Mo2Ni2Cu2AlIr (Pmmm)

This crystal was built from MoPtCuAl (Pmmm; itself made from Pt2CuAl by substitution) by replacing Pt by Ni, then making a 1 + 1 superlattice of Al and Ir (001) planes ({001} on the underlying tetragonal axes).

PBEsol: plane-wave DFT (VASP), gave the structure
PET-OMat-S: machine-learned potential, relaxed for itself

Computing times, on virtual CPUs of a shared server
Method | k-points | One run
PBEsol (VASP) | 10×10×5 | not given
r2SCAN (GPAW) | 10×10×5 | 6.1 min on 8 CPUs
PET-OMat-S | n/a | under 1 s on 1 CPU
One run is the wall time to compute the 8-atom cell from scratch, at fixed geometry with those k-points, plus any analysis of its bands, orbitals and charges, which differs between methods.

The density of states is a broadened average over interpolated bands, and can be 20% or more from the value at the Fermi level itself. The properties listed below are for a state with no moment on Ni.

data_Mo2Ni2Cu2AlIr
_symmetry_space_group_name_H-M 'Pmmm'
_symmetry_Int_Tables_number 47
_cell_length_a 3.659
_cell_length_b 3.677
_cell_length_c 7.635
_cell_angle_alpha 90
_cell_angle_beta 90
_cell_angle_gamma 90
loop_
_atom_site_label
_atom_site_fract_x
_atom_site_fract_y
_atom_site_fract_z
Ir1 0 0 0
Al1 0 0 0.5
Cu1 0.5 0.5 0
Cu2 0.5 0.5 0.5
Mo1 0.5 0 0.2494
Ni1 0 0.5 0.244

Property | PBEsol | PET-OMat-S
Formation energy (eV/atom) | 0.034 | 0.033
Volume per atom (Å³) | 12.84 | 13.24
Bulk modulus (GPa) | n/a | 200
Density of states within 0.4 eV of E_F (states/eV per atom) | 1.00 | n/a

It has no band gap in PBEsol, and the states at the Fermi level are mainly Mo d and Ni d.

At 0 K, PET-OMat-S finds no imaginary vibration in a supercell of 32 atoms. In PBEsol it is unstable against its elements.